Relaxed structures: Fe8Ir

Films of Fe8Ir were cut with (100) or (110) faces. Each has the bulk's composition, and bare surfaces. The in-plane lattice was held at the bulk's, and all atoms relaxed.

Fe8Ir (I4/mmm), spin-polarized, relaxed in PBEsol:
{"group": "I4/mmm", "cell": {"a": 8.537, "c": 2.828}, "sites": [["Fe", "8h", 0.1714, 0.1714, 0.5], ["Fe", "8i", 0, 0.3353, 0], ["Ir", "2a", 0, 0, 0]]}

The (100) surface of Fe8Ir (I4/mmm), 8.5 Å film, spin-polarized, relaxed in r2SCAN:
18
Lattice="8.6944 0 0 0 2.8949 0 0 0 20.1952" pbc="T T F"
Fe 0 0 6.508
Fe 2.678 0 6.526
Fe 6.016 0 6.526
Ir 4.347 1.447 7.799
Fe 1.398 1.447 7.952
Fe 7.297 1.447 7.952
Fe 0 0 9.42
Fe 2.882 0 9.373
Fe 5.813 0 9.373
Fe 1.466 1.447 10.823
Fe 4.347 1.447 10.775
Fe 7.229 1.447 10.823
Fe 2.949 0 12.244
Fe 5.745 0 12.244
Ir 0 0 12.396
Fe 1.669 1.447 13.669
Fe 4.347 1.447 13.688
Fe 7.026 1.447 13.669

The (100) surface of Fe8Ir (I4/mmm), 8.5 Å film, spin-polarized, relaxed in PBEsol:
18
Lattice="8.5375 0 0 0 2.8283 0 0 0 20.1952" pbc="T T F"
Fe 0 0 6.56
Fe 2.576 0 6.578
Fe 5.961 0 6.578
Ir 4.269 1.414 7.821
Fe 1.36 1.414 8.019
Fe 7.177 1.414 8.019
Fe 2.809 0 9.399
Fe 5.728 0 9.399
Fe 0 0 9.462
Fe 4.269 1.414 10.733
Fe 1.46 1.414 10.796
Fe 7.078 1.414 10.796
Fe 2.909 0 12.176
Fe 5.629 0 12.176
Ir 0 0 12.374
Fe 1.693 1.414 13.617
Fe 4.269 1.414 13.635
Fe 6.845 1.414 13.617

The (110) surface of Fe8Ir (I4/mmm), 12.1 Å film, spin-polarized, relaxed in r2SCAN:
18
Lattice="6.316 -0.0072 0 -0.6602 2.8186 0 0 0 23.1756" pbc="T T F"
Fe 0 0 6.398
Fe 3.97 0.93 6.509
Fe 1.686 1.881 6.509
Fe 2.034 0.476 8.531
Ir -0.33 1.409 8.494
Fe 3.622 2.335 8.531
Fe 0 0 10.608
Fe 3.983 0.933 10.584
Fe 1.673 1.878 10.584
Fe 2.003 0.469 12.592
Fe -0.33 1.409 12.568
Fe 3.653 2.342 12.592
Fe 3.952 0.926 14.645
Fe 1.704 1.886 14.645
Ir 0 0 14.682
Fe 2.016 0.472 16.666
Fe 3.64 2.339 16.666
Fe -0.33 1.409 16.777

The (110) surface of Fe8Ir (I4/mmm), 12.1 Å film, spin-polarized, relaxed in PBEsol:
18
Lattice="6.2003 -0.0001 0 -0.645 2.7537 0 0 0 23.1756" pbc="T T F"
Fe 0 0 6.456
Fe 3.9 0.914 6.6
Fe 1.655 1.84 6.6
Ir -0.323 1.377 8.547
Fe 2.008 0.47 8.584
Fe 3.547 2.283 8.584
Fe 0 0 10.636
Fe 3.91 0.916 10.6
Fe 1.646 1.838 10.6
Fe -0.323 1.377 12.54
Fe 1.968 0.461 12.576
Fe 3.587 2.293 12.576
Ir 0 0 14.629
Fe 3.87 0.906 14.591
Fe 1.686 1.847 14.591
Fe 1.978 0.463 16.576
Fe 3.578 2.29 16.576
Fe -0.323 1.377 16.72
